Relaxed structures from a DFT study of 3C-SiC (F-43m) with Sb on 3.7% of the C sites (1.8×10²¹ cm⁻³); periodic array of neutral dopants, at the undoped r2SCAN lattice

They can include metastable forms, forms that only their symmetry keeps from distorting, and reference structures, such as a clean host or a free molecule. Many lattices were held, and may come from another functional.

A doped cell (Si27C26Sb), relaxed in r2SCAN on the undoped crystal's lattice:
{"group": "F-43m", "cell": {"a": 13.07}, "sites": [["C", "16e", 0.0834, 0.0834, 0.4166], ["C", "16e", 0.0834, 0.0834, 0.0834], ["C", "24g", 0.0834, 0.25, 0.25], ["C", "48h", 0.08, 0.08, 0.7492], ["Sb", "4d", 0.25, 0.25, 0.75], ["Si", "4b", 0, 0, 0.5], ["Si", "16e", 0.1491, 0.1491, 0.8509], ["Si", "16e", 0.1667, 0.1667, 0.1667], ["Si", "24f", 0, 0, 0.167], ["Si", "48h", 0.001, 0.1667, 0.3333]]}
